Hexagonal BaPbSe2 from first principles

BaPbSe2 was derived from BaCaS2 (P63/mmc) by replacing S by Se, then replacing Ca by Pb.

How was it computed?
Structure relaxed by HSE06 in our DFT code. Relaxed separately: r2SCAN (our DFT code) and the hybrid HSE12+SOC (our DFT code).

Computing times, on virtual CPUs of a shared AMD EPYC server
Method | k-points | One run
HSE06 (our DFT code) | 7×7×2 | 38 s on 4 CPUs
r2SCAN (our DFT code) | 7×7×2 | 43 s on 1 CPU
SCAN (VASP) | 7×7×2 | not given
HSE12+SOC (our DFT code) | 4×4×1 | 3 min on 2 CPUs
RPA@r2SCAN (VASP) | n/a | not given
One run is the wall time to compute the 8-atom cell from scratch, at fixed geometry with those k-points, plus any analysis of its bands, orbitals and charges, which differs between methods. Semilocal runs correct the energies, forces and stresses of HSE12+SOC (our DFT code) for a coarse k-mesh, and a single run's time leaves them out. The RPA's time for a cell covers about twenty starts of its program, on the primitive cell and several k-meshes, which count as one run.

HSE12 is a refit of the screened hybrid HSE06, with more exact exchange.

Where are the atoms?
data_BaPbSe2
_symmetry_space_group_name_H-M 'P63/mmc'
_symmetry_Int_Tables_number 194
_cell_length_a 4.466
_cell_length_b 4.466
_cell_length_c 15.154
_cell_angle_alpha 90
_cell_angle_beta 90
_cell_angle_gamma 120
loop_
_atom_site_label
_atom_site_fract_x
_atom_site_fract_y
_atom_site_fract_z
Se1 0.6667 0.3333 0.1171
Pb1 0 0 0
Ba1 0.3333 0.6667 0.25

Ba has 6 Se at 3.27 Å; Pb has 6 Se at 3.13 Å.

What does the calculation predict?
Property | HSE06 | r2SCAN | HSE12+SOC
Band gap (eV) | 1.96 | 1.73 | 1.81
Formation energy (eV/atom) | −1.399 | −1.481 | n/a
Volume per atom (Å³) | 32.73 | 32.88 | 32.61
Bulk modulus (GPa) | n/a | n/a | 44
Harmonic-mean electron mass (m_e) | n/a | 0.248 | 0.247
Harmonic-mean hole mass (m_e) | n/a | 0.58 | 0.50

In HSE06 the gap is direct. LDA in the program Quantum ESPRESSO disagrees on the band gap, giving 1.19 eV. SG4 typically makes a semiconductor's gap 1.2 eV too narrow. SG4 in the program VASP disagrees on the band gap, giving 1.22 eV.

What is known of its stability?
At 0 K, HSE06 finds no imaginary vibration at the zone centre. The RPA's numerical error is about 5 meV per atom in a crystal with a clear gap and 15 in one without, or at times three times that, so it doesn't resolve smaller differences. In RPA@r2SCAN (VASP), at the HSE06 geometry, this crystal's formation energy from the elements is −1.445 eV/atom.